Relaxed structures: Mg3Nb6O11

In Mg3Nb6O11, one Mg atom in 6 (4-fold site) was replaced by Rh or Er. All runs used one cell of 40 atoms, in which the atoms and the lattice relaxed.

Mg3Nb6O11 (P-3m1), relaxed in PBEsol:
{"group": "P-3m1", "cell": {"a": 6.019, "c": 7.464}, "sites": [["Mg", "1a", 0, 0, 0], ["Mg", "2d", "1/3", "2/3", 0.9233], ["Nb", "6i", 0.155, 0.3101, 0.3475], ["O", "2d", "1/3", "2/3", 0.1875], ["O", "3f", 0, 0.5, 0.5], ["O", "6i", 0.1557, 0.3115, 0.8252]]}

Rh substituting for Mg (4-fold site) in Mg3Nb6O11 (P-3m1), 1 in 6, spin-polarized, relaxed in PBEsol:
{"group": "P3m1", "cell": {"a": 6.032, "c": 15.016}, "sites": [["Mg", "1a", 0, 0, 0.0005], ["Mg", "1a", 0, 0, 0.4998], ["Mg", "1b", "1/3", "2/3", 0.5379], ["Mg", "1c", "2/3", "1/3", 0.4613], ["Mg", "1c", "2/3", "1/3", 0.9637], ["Nb", "3d", 0.1544, 0.3087, 0.8241], ["Nb", "3d", 0.1548, 0.3096, 0.3277], ["Nb", "3d", 0.3106, 0.1553, 0.6725], ["Nb", "3d", 0.3126, 0.1563, 0.1763], ["O", "1b", "1/3", "2/3", 0.4068], ["O", "1b", "1/3", "2/3", 0.8953], ["O", "1c", "2/3", "1/3", 0.0961], ["O", "1c", "2/3", "1/3", 0.5934], ["O", "3d", 0.0003, 0.5002, 0.748], ["O", "3d", 0.0008, 0.5004, 0.2527], ["O", "3d", 0.1504, 0.3009, 0.0922], ["O", "3d", 0.1557, 0.3113, 0.5872], ["O", "3d", 0.311, 0.1555, 0.9104], ["O", "3d", 0.3112, 0.1556, 0.4139], ["Rh", "1b", "1/3", "2/3", 0.0301]]}

Er substituting for Mg (4-fold site) in Mg3Nb6O11 (P-3m1), 1 in 6, spin-polarized, relaxed in PBEsol:
{"group": "P3m1", "cell": {"a": 6.054, "c": 15.036}, "sites": [["Er", "1b", "1/3", "2/3", 0.0355], ["Mg", "1a", 0, 0, 0.5005], ["Mg", "1a", 0, 0, 0.9987], ["Mg", "1b", "1/3", "2/3", 0.5386], ["Mg", "1c", "2/3", "1/3", 0.4622], ["Mg", "1c", "2/3", "1/3", 0.9597], ["Nb", "3d", 0.1536, 0.3072, 0.8222], ["Nb", "3d", 0.1545, 0.309, 0.3286], ["Nb", "3d", 0.3098, 0.1549, 0.6722], ["Nb", "3d", 0.3104, 0.1552, 0.1788], ["O", "1b", "1/3", "2/3", 0.4068], ["O", "1b", "1/3", "2/3", 0.8949], ["O", "1c", "2/3", "1/3", 0.0942], ["O", "1c", "2/3", "1/3", 0.5939], ["O", "3d", 0.0006, 0.5003, 0.748], ["O", "3d", 0.002, 0.501, 0.2521], ["O", "3d", 0.1471, 0.2942, 0.0907], ["O", "3d", 0.1555, 0.3109, 0.5866], ["O", "3d", 0.3103, 0.1551, 0.9115], ["O", "3d", 0.3112, 0.1556, 0.4143]]}
